Relaxed structures: TiAs

One point defect at a time was put into TiAs: As vacancy (site 2 of 2); Ti interstitial. The perfect cell has 32 atoms. Its lattice was held, and the atoms relaxed.

A neutral As vacancy (site 2 of 2) in TiAs (P63/mmc), 32-atom cell, relaxed in PBE (VASP):
{"group": "P-6m2", "cell": {"a": 7.302, "c": 12.096}, "sites": [["As", "1c", "1/3", "2/3", 0], ["As", "2g", 0, 0, 0.242], ["As", "3j", 0.3349, 0.1674, 0], ["As", "3k", 0.1661, 0.3322, 0.5], ["As", "6n", 0.5017, 0.0034, 0.2543], ["Ti", "2h", "1/3", "2/3", 0.3671], ["Ti", "2i", "2/3", "1/3", 0.1345], ["Ti", "6n", 0.1697, 0.3394, 0.1321], ["Ti", "6n", 0.3128, 0.1564, 0.3654]]}

A neutral Ti interstitial in TiAs (P63/mmc), 32-atom cell, relaxed in PBE (VASP):
{"group": "P3m1", "cell": {"a": 7.302, "c": 12.096}, "sites": [["As", "1a", 0, 0, 0.5104], ["As", "1a", 0, 0, 0.9998], ["As", "1b", "1/3", "2/3", 0.2492], ["As", "1c", "2/3", "1/3", 0.7543], ["As", "3d", 0.0042, 0.5021, 0.4893], ["As", "3d", 0.1839, 0.3678, 0.7529], ["As", "3d", 0.3319, 0.166, 0.2476], ["As", "3d", 0.501, 0.002, 0.0037], ["Ti", "1a", 0, 0, 0.7189], ["Ti", "1b", "1/3", "2/3", 0.6076], ["Ti", "1b", "1/3", "2/3", 0.892], ["Ti", "1c", "2/3", "1/3", 0.1177], ["Ti", "1c", "2/3", "1/3", 0.3778], ["Ti", "3d", 0.1618, 0.3235, 0.3785], ["Ti", "3d", 0.1671, 0.3341, 0.1162], ["Ti", "3d", 0.3383, 0.1691, 0.887], ["Ti", "3d", 0.3648, 0.1824, 0.6107]]}
